Relaxed structures: Ba3ZrSn2O9

Hydrostatic pressure was applied to Ba3ZrSn2O9. The atoms and the lattice relaxed at each pressure.

Ba3ZrSn2O9 (P4/mmm), at 2 GPa, relaxed in PBEsol (VASP):
{"group": "P4/mmm", "cell": {"a": 4.145, "c": 12.36}, "sites": [["Ba", "1c", 0.5, 0.5, 0], ["Ba", "2h", 0.5, 0.5, 0.331], ["O", "1a", 0, 0, 0], ["O", "2e", 0, 0.5, 0.5], ["O", "2g", 0, 0, 0.3314], ["O", "4i", 0, 0.5, 0.1664], ["Sn", "2g", 0, 0, 0.1659], ["Zr", "1b", 0, 0, 0.5]]}

Ba3ZrSn2O9 (P4/mmm), at 4 GPa, relaxed in PBEsol (VASP):
{"group": "P4/mmm", "cell": {"a": 4.128, "c": 12.312}, "sites": [["Ba", "1c", 0.5, 0.5, 0], ["Ba", "2h", 0.5, 0.5, 0.3311], ["O", "1a", 0, 0, 0], ["O", "2e", 0, 0.5, 0.5], ["O", "2g", 0, 0, 0.3314], ["O", "4i", 0, 0.5, 0.1663], ["Sn", "2g", 0, 0, 0.1658], ["Zr", "1b", 0, 0, 0.5]]}

Ba3ZrSn2O9 (P4/mmm), at 6 GPa, relaxed in PBEsol (VASP):
{"group": "P4/mmm", "cell": {"a": 4.113, "c": 12.267}, "sites": [["Ba", "1c", 0.5, 0.5, 0], ["Ba", "2h", 0.5, 0.5, 0.3311], ["O", "1a", 0, 0, 0], ["O", "2e", 0, 0.5, 0.5], ["O", "2g", 0, 0, 0.3314], ["O", "4i", 0, 0.5, 0.1663], ["Sn", "2g", 0, 0, 0.1658], ["Zr", "1b", 0, 0, 0.5]]}

Ba3ZrSn2O9 (P4/mmm), at 8 GPa, relaxed in PBEsol (VASP):
{"group": "P4/mmm", "cell": {"a": 4.098, "c": 12.224}, "sites": [["Ba", "1c", 0.5, 0.5, 0], ["Ba", "2h", 0.5, 0.5, 0.3312], ["O", "1a", 0, 0, 0], ["O", "2e", 0, 0.5, 0.5], ["O", "2g", 0, 0, 0.3313], ["O", "4i", 0, 0.5, 0.1662], ["Sn", "2g", 0, 0, 0.1658], ["Zr", "1b", 0, 0, 0.5]]}
